Relaxed structures: Ge2Si

Biaxial strain was applied to Ge2Si in the (001) plane. Positive strain is tensile. The atoms and the rest of the lattice relaxed, so that the only stress is the imposed one.

Ge2Si (I-4m2), relaxed in LDA (VASP):
{"group": "I-4m2", "cell": {"a": 3.94, "c": 16.678}, "sites": [["Ge", "2a", 0, 0, 0], ["Ge", "2d", 0, 0.5, 0.75], ["Ge", "4f", 0, 0.5, 0.0858], ["Si", "4e", 0, 0, 0.3323]]}

Ge2Si (I-4m2), -1% biaxial strain in the (001) plane, relaxed in r2SCAN (VASP):
{"group": "I-4m2", "cell": {"a": 3.912, "c": 16.857}, "sites": [["Ge", "2a", 0, 0, 0], ["Ge", "2d", 0, 0.5, 0.75], ["Ge", "4f", 0, 0.5, 0.0858], ["Si", "4e", 0, 0, 0.3324]]}

Ge2Si (I-4m2), -1% biaxial strain in the (001) plane, relaxed in PBEsol (GPAW):
{"group": "I-4m2", "cell": {"a": 3.921, "c": 16.904}, "sites": [["Ge", "2a", 0, 0, 0], ["Ge", "2d", 0, 0.5, 0.75], ["Ge", "4f", 0, 0.5, 0.0857], ["Si", "4e", 0, 0, 0.3323]]}

Ge2Si (I-4m2), -1% biaxial strain in the (001) plane, relaxed in LDA (VASP):
{"group": "I-4m2", "cell": {"a": 3.901, "c": 16.809}, "sites": [["Ge", "2a", 0, 0, 0], ["Ge", "2d", 0, 0.5, 0.75], ["Ge", "4f", 0, 0.5, 0.0858], ["Si", "4e", 0, 0, 0.3323]]}

Ge2Si (I-4m2), +1% biaxial strain in the (001) plane, relaxed in r2SCAN (VASP):
{"group": "I-4m2", "cell": {"a": 3.991, "c": 16.622}, "sites": [["Ge", "2a", 0, 0, 0], ["Ge", "2d", 0, 0.5, 0.75], ["Ge", "4f", 0, 0.5, 0.0858], ["Si", "4e", 0, 0, 0.3323]]}

Ge2Si (I-4m2), +1% biaxial strain in the (001) plane, relaxed in PBEsol (GPAW):
{"group": "I-4m2", "cell": {"a": 4.0, "c": 16.643}, "sites": [["Ge", "2a", 0, 0, 0], ["Ge", "2d", 0, 0.5, 0.75], ["Ge", "4f", 0, 0.5, 0.0858], ["Si", "4e", 0, 0, 0.3323]]}

Ge2Si (I-4m2), +1% biaxial strain in the (001) plane, relaxed in LDA (VASP):
{"group": "I-4m2", "cell": {"a": 3.98, "c": 16.546}, "sites": [["Ge", "2b", 0, 0, 0.5], ["Ge", "2c", 0, 0.5, 0.25], ["Ge", "4f", 0, 0.5, 0.5858], ["Si", "4e", 0, 0, 0.1677]]}

Ge2Si (I-4m2), +2% biaxial strain in the (001) plane, relaxed in r2SCAN (VASP):
{"group": "I-4m2", "cell": {"a": 4.03, "c": 16.506}, "sites": [["Ge", "2a", 0, 0, 0], ["Ge", "2d", 0, 0.5, 0.75], ["Ge", "4f", 0, 0.5, 0.0858], ["Si", "4e", 0, 0, 0.3323]]}

Ge2Si (I-4m2), +2% biaxial strain in the (001) plane, relaxed in PBEsol (GPAW):
{"group": "I-4m2", "cell": {"a": 4.04, "c": 16.51}, "sites": [["Ge", "2a", 0, 0, 0], ["Ge", "2d", 0, 0.5, 0.75], ["Ge", "4f", 0, 0.5, 0.0858], ["Si", "4e", 0, 0, 0.3323]]}

Ge2Si (I-4m2), +2% biaxial strain in the (001) plane, relaxed in LDA (VASP):
{"group": "I-4m2", "cell": {"a": 4.019, "c": 16.412}, "sites": [["Ge", "2a", 0, 0, 0], ["Ge", "2d", 0, 0.5, 0.75], ["Ge", "4f", 0, 0.5, 0.0859], ["Si", "4e", 0, 0, 0.3323]]}

Ge2Si (I-4m2), +2% biaxial strain in the (001) plane, other dimensions held, relaxed in r2SCAN (VASP):
{"group": "I-4m2", "cell": {"a": 4.03, "c": 16.735}, "sites": [["Ge", "2a", 0, 0, 0], ["Ge", "2d", 0, 0.5, 0.75], ["Ge", "4f", 0, 0.5, 0.0858], ["Si", "4e", 0, 0, 0.3323]]}

Ge2Si (I-4m2), +2% biaxial strain in the (001) plane, other dimensions held, relaxed in PBEsol (GPAW):
{"group": "I-4m2", "cell": {"a": 4.04, "c": 16.766}, "sites": [["Ge", "2a", 0, 0, 0], ["Ge", "2d", 0, 0.5, 0.75], ["Ge", "4f", 0, 0.5, 0.0858], ["Si", "4e", 0, 0, 0.3323]]}

Ge2Si (I-4m2), +2% biaxial strain in the (001) plane, other dimensions held, relaxed in LDA (VASP):
{"group": "I-4m2", "cell": {"a": 4.019, "c": 16.679}, "sites": [["Ge", "2a", 0, 0, 0], ["Ge", "2d", 0, 0.5, 0.75], ["Ge", "4f", 0, 0.5, 0.0858], ["Si", "4e", 0, 0, 0.3323]]}
